Computed properties of Al4GeSiS10 (Pmn21)

The starting structure is that of Al2SiO5 (Pnma), with O replaced by S and half of the Si replaced by Ge in one ordered arrangement.

Method
We optimised the atoms and lattice with plane-wave PBE in GPAW, keeping the symmetry. We then ran the hybrid HSE06@PBE (GPAW) on the result. For comparison we relaxed it with the machine-learned potential PET-OMat-S.

Computing times, on virtual CPUs of a shared server
Method | k-points | One run
PBE (GPAW) | 3×2×2 | 2.2 min on 6 CPUs
HSE06@PBE (GPAW) | 2×1×1 | 40 s on 8 CPUs
PET-OMat-S | n/a | under 1 s on 1 CPU
One run is the wall time to compute the 32-atom cell from scratch, at fixed geometry with those k-points, plus any analysis of its bands, orbitals and charges, which differs between methods.

The formation energy's elemental references include the S8 molecule.

Structure
data_Al4GeSiS10
_symmetry_space_group_name_H-M 'Pmn21'
_symmetry_Int_Tables_number 31
_cell_length_a 7.179
_cell_length_b 9.967
_cell_length_c 9.796
_cell_angle_alpha 90
_cell_angle_beta 90
_cell_angle_gamma 90
loop_
_atom_site_label
_atom_site_fract_x
_atom_site_fract_y
_atom_site_fract_z
Al1 0.2505 0.7493 0.0005
Al2 0 0.8923 0.363
Al3 0 0.3935 0.1395
Si1 0 0.6019 0.6573
S1 0.2619 0.5295 0.1421
S2 0.2514 0.0364 0.3549
S3 0 0.7954 0.5722
S4 0 0.3061 0.9279
S5 0 0.65 0.8767
S6 0 0.1504 0.6195
S7 0 0.3128 0.3554
S8 0 0.8091 0.1457
Ge1 0 0.101 0.8478

Properties
Band gap (eV): PBE gives 1.94, HSE06@PBE gives 3.02
Formation energy (eV/atom): PBE gives −0.729, PET-OMat-S gives −0.730
Volume per atom (Å³): PBE gives 21.91, PET-OMat-S gives 21.89
Harmonic-mean electron mass (m_e): PBE gives 0.396

In PBE the gap is indirect; the valence edge is mainly S p; the conduction edge is mainly S p, S s and Ge s.

Stability
At 0 K, PET-OMat-S finds it unstable, with imaginary vibration at the zone centre (down to 52i cm⁻¹).